Cubic ReRu2Si from first principles

ReRu2Si was modelled from CrRu2Si (Fm-3m) by replacing Cr by Re.

Method
Structure relaxed by PBEsol in the program GPAW. Relaxed separately: the machine-learned potential PET-OMat-S, r2SCAN (GPAW) and PBE (VASP).

Computing times, on virtual CPUs of a shared server
Method | k-points | One run
PBEsol (GPAW) | 11×11×11 | 2.3 min on 2 CPUs
PBE (VASP) | 11×11×11 | not given
r2SCAN (GPAW) | 11×11×11 | 2.4 min on 8 CPUs
PET-OMat-S | n/a | under 1 s on 1 CPU
One run is the wall time to compute the 4-atom cell from scratch, at fixed geometry with those k-points, plus any analysis of its bands, orbitals and charges, which differs between methods.

A machine-learned potential finds that this structure, once disturbed, distorts and gains at least 322 meV per atom. The density of states is a broadened average over interpolated bands, and can be 20% or more from the value at the Fermi level itself. PBEsol: This metal's phonons change too much with the k-mesh or smearing to give. The Fermi velocity is from interpolated bands, which at times puts it 10 to 20% too low. Bulk ReRu2Si was computed with parallel spins. At its relaxed geometry under PBEsol, one antiparallel start ends within 15 meV per magnetic atom, so the true order is left open.

Structure
The crystal is cubic (Fm-3m). Its primitive cell in extended XYZ format, in Å:
4
Lattice="0 3.0022 3.0022 3.0022 0 3.0022 3.0022 3.0022 0" pbc="T T T"
Si 0 0 0
Re 3.002 3.002 3.002
Ru 1.501 1.501 1.501
Ru 4.503 4.503 4.503

Stability
At 0 K, PBEsol finds it unstable, with imaginary vibration at the zone centre (down to 45i cm⁻¹). In PBEsol it is unstable against its elements.

Properties
Property | PBEsol | PET-OMat-S | r2SCAN | PBE
Formation energy (eV/atom) | 0.130 | 0.173 | n/a | 0.146
Spin moment per atom (μB) | 0.26 | n/a | 0.71 | 0.37
Volume per atom (Å³) | 13.53 | 13.93 | n/a | 13.90
Density of states at E_F (states/eV per atom) | 1.43 | n/a | 0.82 | 1.36
Highest phonon at Γ (cm⁻¹) | n/a | 201 | n/a | 216
Mean Fermi velocity (10⁵ m/s) | 2.3 | n/a | 2.5 | 2.4

It has no band gap in PBEsol, and the states at the Fermi level are mainly Ru d and Re d.